Relaxed structures: Cs2AuCuO2

In Cs2AuCuO2, every Cs atom was replaced by Rb or Tl. Each began in the structure of Cs2AuCuO2, and the atoms and the lattice relaxed within its symmetry.

Rb2AuCuO2 (C2/m), held on the lattice of Cs2AuCuO2, relaxed in PBEsol (VASP):
{"group": "C2/m", "cell": {"a": 10.605, "b": 5.84, "c": 5.324, "beta": 92.98}, "sites": [["Au", "2d", 0, 0.5, 0.5], ["Cu", "2b", 0, 0.5, 0], ["O", "4i", 0.1312, 0.5, 0.7921], ["Rb", "4i", 0.193, 0, 0.7716]]}
